Relaxed structures: GaAl3Sb4

The Al and Ga atoms of GaAl3Sb4 were arranged in different patterns on the sites that they share. All patterns used one cell of 16 atoms with 8 of these sites, and the atoms and the lattice relaxed.

GaAl3Sb4 (I-42m), relaxed in LDA (VASP):
{"group": "I-42m", "cell": {"a": 6.114, "c": 24.449}, "sites": [["Al", "4c", 0, 0.5, 0], ["Al", "4d", 0, 0.5, 0.25], ["Al", "4e", 0, 0, 0.1254], ["Ga", "4e", 0, 0, 0.3754], ["Sb", "8i", 0.2475, 0.2475, 0.6872], ["Sb", "8i", 0.2493, 0.2493, 0.4372]]}

GaAl3Sb4 (I212121), relaxed in LDA (VASP):
{"group": "I2_12_12_1", "cell": {"a": 6.114, "b": 6.114, "c": 24.448}, "sites": [["Al", "4c", 0, 0.25, 0.3125], ["Al", "4c", 0, 0.25, 0.5622], ["Al", "4c", 0, 0.25, 0.8133], ["Ga", "4c", 0, 0.25, 0.062], ["Sb", "4a", 0.2482, 0.5, 0.75], ["Sb", "4b", 0.25, 0.4971, 0], ["Sb", "8d", 0.2474, 0.0009, 0.1243]]}
